Computed properties of HfZrBr3Cl3 (P-62m)

This crystal was modelled from Zr2Br3Cl3 (P-62m; itself made from ZrCl3 by substitution) by making a 2 + 2 superlattice of Zr and Hf (0001) planes.

Method
We optimised the atoms and lattice with plane-wave PBE+D3(BJ) in GPAW, keeping the symmetry.

Computing times, on virtual CPUs of a shared server
Method | k-points | One run
PBE+D3(BJ) (GPAW) | 6×6×3 | 2.4 min on 6 CPUs
One run is the wall time to compute the 16-atom cell from scratch, at fixed geometry with those k-points, plus any analysis of its bands, orbitals and charges, which differs between methods.

The density of states is a broadened average over interpolated bands, and can be 20% or more from the value at the Fermi level itself. The orbitals' densities at the program's own Fermi level add up to more than the PBE+D3(BJ) density of states. Two such values in three are over 10% too low, and some by half. The formation energy's elemental references include the Br2 molecule.

Structure
The crystal is hexagonal, P-62m (No. 189), with a = 6.569 Å, c = 12.100 Å. Its sites are Cl 3f (0, 0.6911, 0), 3g (0, 0.6842, 1/2); Br 6i (0, 0.3345, 0.2475); Hf 2e (0, 0, 0.1249); Zr 2e (0, 0, 0.3782).

Properties
Property | PBE+D3(BJ)
Formation energy (eV/atom) | −1.723
Volume per atom (Å³) | 28.26
Density of states within 0.4 eV of E_F (states/eV per atom) | 0.29

It has no band gap in PBE+D3(BJ), and the states at the Fermi level are mainly Zr d.